Crystal record: La6RhCo (R-3)

The starting structure is a calculated one from the Alexandria database (agm005730269).

Method
Our DFT code relaxed the cell in r2SCAN, with our DFT code's soft PAW datasets, plane waves to 500 eV, Gaussian smearing of 0.1 eV. That geometry also served for the hybrid HSE06 (our DFT code). A copy was also relaxed with PBEsol (our DFT code) and the machine-learned potential SevenNet-0.

Computing times, on virtual CPUs of a shared AMD EPYC server
Method | k-points | One run
r2SCAN (our DFT code) | 7×7×7 | 97 s on 2 CPUs
r2SCAN (VASP) | 7×7×7 | not given
PBEsol (our DFT code) | 7×7×7 | 92 s on 1 CPU
r2SCAN (our DFT code, second run) | 7×7×7 | 93 s on 1 CPU
HSE06 (our DFT code) | 7×7×7 | 67 s on 12 CPUs
SevenNet-0 | n/a | under 1 s on 1 CPU
One run is the wall time to compute the 8-atom cell from scratch, at fixed geometry with those k-points, plus any analysis of its bands, orbitals and charges, which differs between methods.

The properties listed below are for a state with no moment on Co. HSE06 tends to make a metal's bands too wide and its moments too large, so a GGA is often nearer to measurement. The density of states is a broadened average over interpolated bands, and can be 20% or more from the value at the Fermi level itself.

Structure
data_La6RhCo
_symmetry_space_group_name_H-M 'R-3'
_symmetry_Int_Tables_number 148
_cell_length_a 6.875
_cell_length_b 6.875
_cell_length_c 19.894
_cell_angle_alpha 90
_cell_angle_beta 90
_cell_angle_gamma 120
loop_
_atom_site_label
_atom_site_fract_x
_atom_site_fract_y
_atom_site_fract_z
Co1 0 0 0
Rh1 0 0 0.5
La1 0.3398 0.0067 0.2519

Properties
Property | Method and value
Formation energy (eV/atom) | r2SCAN gives −0.202, PBEsol gives −0.168, SevenNet-0 gives −0.243
Volume per atom (Å³) | r2SCAN gives 33.93, PBEsol gives 31.93, SevenNet-0 gives 32.43
Bulk modulus (GPa) | PBEsol gives 36, SevenNet-0 gives 34
Density of states at E_F (states/eV per atom) | r2SCAN gives 1.03, HSE06 gives 0.82, PBEsol gives 1.14
Shear modulus (GPa) | PBEsol gives 14, SevenNet-0 gives 5
Debye temperature from elasticity (K) | PBEsol gives 156, SevenNet-0 gives 98

It has no band gap in r2SCAN. It has none in HSE06 either.

Stability
At 0 K, PBEsol finds no imaginary vibration at the zone centre, though SevenNet-0 finds a vibration that is very soft or unstable.